Trigonal Li2NiMn3O8 from first principles

The starting structure is Materials Project mp-769631.

Method
VASP relaxed the atoms and the lattice in PBE+U, with PBE PAW potentials (Li_sv, O, Mn_pv, Ni_pv), a 520 eV cutoff, Gaussian smearing of 0.05 eV, U = 3.9 eV on Mn d, U = 6.2 eV on Ni d and 5×5×5 k-points along the computed cell's own vectors. r2SCAN was run once at that geometry, with no U, from the same starting spins. The spins are collinear and spin–orbit coupling is left out, so no moment has an orbital part. An atom's moment is the part within a sphere round it, so the atoms' moments needn't add up to the cell's. In a test, such moments on V to Ni lay typically 0.2 to 0.4 μB from measured ordered moments. In a test, a search of spin orders like the one below ended with antiparallel spins for three in four known antiferromagnets, and with parallel ones for seven in eight ferromagnets.

Computing times, on virtual CPUs of a shared Intel Xeon server
Method | k-points | Work | Runs | Total CPU time
PBE+U (VASP) | 5×5×5 | 1 cell of 28 atoms, relaxed | 14 | 6.1 h
r2SCAN (VASP) | 5×5×5 | 1 cell of 28 atoms, fixed geometry | 1 | 1.7 h
A total includes any relaxation, mostly from another method's geometry, and further runs for band edges, spin states, other properties or references, whose cells and meshes can differ.

The PBE+U formation energy is against the pure elements, each relaxed by the same method but with no U on Mn or Ni. It includes the fitted corrections of Wang et al. (2021) that the Materials Project uses: −0.687 eV for each O, −1.668 eV for each Mn and −2.541 eV for each Ni. In a test on known compounds, such values lay typically 0.05 eV per atom from measured enthalpies, and over 0.18 in one case of ten. It doesn't show whether the crystal is stable against other compounds.

Structure
The crystal is trigonal (R-3m). Its 28-atom cell in extended XYZ format, in Å:
28
Lattice="-5.8182 0 0 -2.9091 5.0387 0 -2.9091 1.6796 -9.7545" pbc="T T T"
Li -5.818 3.359 -6.578
Li -2.909 1.68 -8.054
Li -8.727 5.039 -1.701
Li -5.818 3.359 -3.176
O -4.238 2.447 -3.824
O -2.909 1.68 -5.905
O -5.818 5.183 -3.824
O -7.398 2.447 -3.824
O -4.238 0.912 -1.053
O -2.909 3.214 -1.053
O -5.818 3.359 -8.727
O -1.58 0.912 -1.053
O -10.057 5.806 -8.702
O -5.818 3.359 -1.028
O -8.727 3.504 -8.702
O -7.398 5.806 -8.702
O -4.238 4.271 -5.93
O -5.818 1.535 -5.93
O -8.727 5.039 -3.85
O -7.398 4.271 -5.93
Mn -1.455 0.84 -4.877
Mn -4.364 0.84 -4.877
Mn -2.909 3.359 -4.877
Mn -4.364 2.519 0
Mn -1.455 2.519 0
Mn -2.909 0 0
Ni -2.909 1.68 -2.439
Ni -8.727 5.039 -7.316

Spin moments in μB, in the same order of atoms:
PBE+U: 0.00 0.00 0.00 0.00 −0.02 −0.12 −0.02 −0.02 0.09 0.09 0.12 0.09 0.02 0.12 0.02 0.02 −0.09 −0.09 −0.12 −0.09 3.16 3.16 3.16 −3.16 −3.16 −3.16 1.76 −1.76
r2SCAN: 0.00 0.00 0.00 0.00 0.06 −0.04 0.06 0.06 0.05 0.05 0.04 0.05 −0.06 0.04 −0.06 −0.06 −0.05 −0.05 −0.04 −0.05 2.94 2.94 2.94 −2.94 −2.94 −2.94 1.63 −1.63

Results
Property | Method and value
Net spin moment of the 28-atom cell | PBE+U gives 0.00 μB, r2SCAN gives 0.00 μB
Formation energy | PBE+U gives −1.952 eV/atom
Volume | PBE+U gives 10.21 Å³ per atom

In PBE+U the state given has antiparallel spins that cancel, and a gap at the computed k-points. Its spins started with sizes of 5 μB on Mn and 1 μB on Ni. The cell was doubled to hold this order. The crystal was first relaxed from a start with parallel spins, and two other patterns of signs were then tried at that geometry. The lower lay 10 meV per atom of Mn or Ni below the first state, so it was relaxed in its turn and is the one given. The first had parallel spins, with a net moment of 22.00 μB for this cell. An order that wasn't tried may lie lower. The relaxation kept the symmetry of the atoms and their starting spins. Any distortions of under 0.02 Å were then averaged out.

Experiment
The measured saturation moment per atom is 0.4857 μB at 4 K (quoted by Liu et al., 2014; on samples of about this composition whose sites are disordered; it includes the orbital moment).